Crystal record: VCoNi2 (I4/mmm)

This crystal was derived from TaCoNi2 (Amm2) by relaxing it anew from a structure of space group I4/mmm, then replacing Ta by V.

How was it computed?
PBEsol: plane-wave DFT (Quantum ESPRESSO), gave the structure
SevenNet-l3i5: machine-learned potential, relaxed for itself

Computing times, on virtual CPUs of a shared Intel Xeon server
Method | k-points | One run
PBEsol (Quantum ESPRESSO) | 15×15×15 | 6.3 min on 8 CPUs
r2SCAN (VASP) | 15×15×15 | not given
OFR2 (VASP) | 15×15×15 | not given
RPA@PBEsol (VASP) | n/a | not given
SevenNet-l3i5 | n/a | under 1 s on 1 CPU
PBEsol+DMFT (w2dynamics) | 20×20×20 | not given
One run is the wall time to compute the 4-atom cell from scratch, at fixed geometry with those k-points, plus any analysis of its bands, orbitals and charges, which differs between methods. The RPA's time for a cell covers about twenty starts of its program, on the primitive cell and several k-meshes, which count as one run. DMFT's k-points and times are for primitive cells, which can have fewer atoms, and one run covers its bands and all the iterations of its loop.

The Fermi velocity is from interpolated bands, which at times puts it 10 to 20% too low. The density of states is a broadened average over interpolated bands, and can be 20% or more from the value at the Fermi level itself. Bulk VCoNi2 was computed with parallel spins. At its relaxed geometry under PBEsol, one antiparallel start ends within 15 meV per magnetic atom, so the true order is left open.

What does the calculation predict?
Property | PBEsol | SevenNet-l3i5
Formation energy (eV/atom) | −0.193 | −0.254
Spin moment per atom (μB) | 0.20 | n/a
Volume per atom (Å³) | 10.69 | 11.08
Bulk modulus (GPa) | n/a | 218
Density of states at E_F (states/eV per atom) | 1.13 | n/a
Mean Fermi velocity (10⁵ m/s) | 1.8 | n/a

It has no band gap in PBEsol, and the states at the Fermi level are mainly Ni d and Co d. Dynamical mean-field theory (PBEsol+DMFT in w2dynamics; U = 7.3 eV and J = 0.88 eV on Co d; U = 8.5 eV and J = 0.93 eV on Ni d; U = 4.9 eV and J = 0.64 eV on V d) describes the paramagnet at 600 K. Such results depend on U and J. The paramagnet is a Fermi liquid. It has a mass enhancement of 1.6 and no large unscreened d moment.

What is known of its stability?
At 0 K, SevenNet-l3i5 finds no imaginary vibration in a supercell of 32 atoms. The RPA's numerical error is about 5 meV per atom in a crystal with a clear gap and 15 in one without (40 in a magnetic metal), or at times three times that, so it doesn't resolve smaller differences. Its formation energies count from magnetic elements whose own energies can be 0.1 to 0.2 eV per atom off. In RPA@PBEsol (VASP), at the PBEsol geometry and so with some strain energy, this crystal's formation energy from the elements is −0.117 eV/atom.

Where are the atoms?
The crystal is tetragonal (I4/mmm). Its primitive cell in extended XYZ format, in Å:
4
Lattice="-1.7213 1.7213 3.6092 1.7213 -1.7213 3.6092 1.7213 1.7213 -3.6092" pbc="T T T"
Co 0 0 3.609
Ni 0 1.721 1.805
Ni 1.721 0 1.805
V 0 0 0